Ta2Ru5Rh (Amm2)

This crystal was modelled from TaCo3 (P63/mmc) by replacing Co by Rh, then replacing 83.3% of the Rh by Ru in an ordered pattern.

Structure relaxed by r2SCAN in our DFT code. Relaxed separately: the hybrid HSE06 (our DFT code), the machine-learned potential MACE-MPA-0 and the hybrid HSEsol (our DFT code).

Computing times, on virtual CPUs of a shared AMD EPYC server
Method | k-points | One run
r2SCAN (our DFT code) | 7×7×8 | 81 s on 1 CPU
r2SCAN (VASP) | 7×7×8 | not given
r2SCAN+SOC (our DFT code) | 7×7×8 | 2.7 min on 6 CPUs
HSE06 (our DFT code) | 6×6×7 | 69 s on 6 CPUs
HSEsol (our DFT code) | 6×6×7 | 88 s on 4 CPUs
MACE-MPA-0 | n/a | under 1 s on 1 CPU
One run is the wall time to compute the 8-atom cell from scratch, at fixed geometry with those k-points, plus any analysis of its bands, orbitals and charges, which differs between methods.

HSE06 tends to make a metal's bands too wide and its moments too large, so a GGA is often nearer to measurement. HSEsol tends to make a metal's bands too wide and its moments too large, so a GGA is often nearer to measurement. HSEsol is HSE06's screened hybrid on PBEsol in place of PBE. The density of states is a broadened average over interpolated bands, and can be 20% or more from the value at the Fermi level itself.

Orthorhombic, Amm2 (No. 38), with a = 4.360 Å, b = 5.535 Å, c = 9.622 Å
Ru 4e (1/2, 0.246, 0.420), 4d (0, 0.252, 0.080), 2a (0, 0, 0.834)
Rh 2b (1/2, 0, 0.165)
Ta 2b (1/2, 0, 0.668), 2a (0, 0, 0.332)

At 0 K, MACE-MPA-0 finds no imaginary vibration in a supercell of 64 atoms. Its r2SCAN energy of mixing from TaRh3 and TaRu3 in the P63/mmc structure is −4 meV/atom.

Formation energy (eV/atom): r2SCAN gives −0.268, HSE06 gives −0.358, MACE-MPA-0 gives −0.271
Volume per atom (Å³): r2SCAN gives 14.51, HSE06 gives 14.33, MACE-MPA-0 gives 14.88, HSEsol gives 14.05
Bulk modulus (GPa): MACE-MPA-0 gives 299
Density of states within 0.4 eV of E_F (states/eV per atom): r2SCAN gives 1.02, HSE06 gives 0.72, HSEsol gives 0.71

It has no band gap in r2SCAN, and the states at the Fermi level are mainly Ru d. It has none in HSE06 or HSEsol either.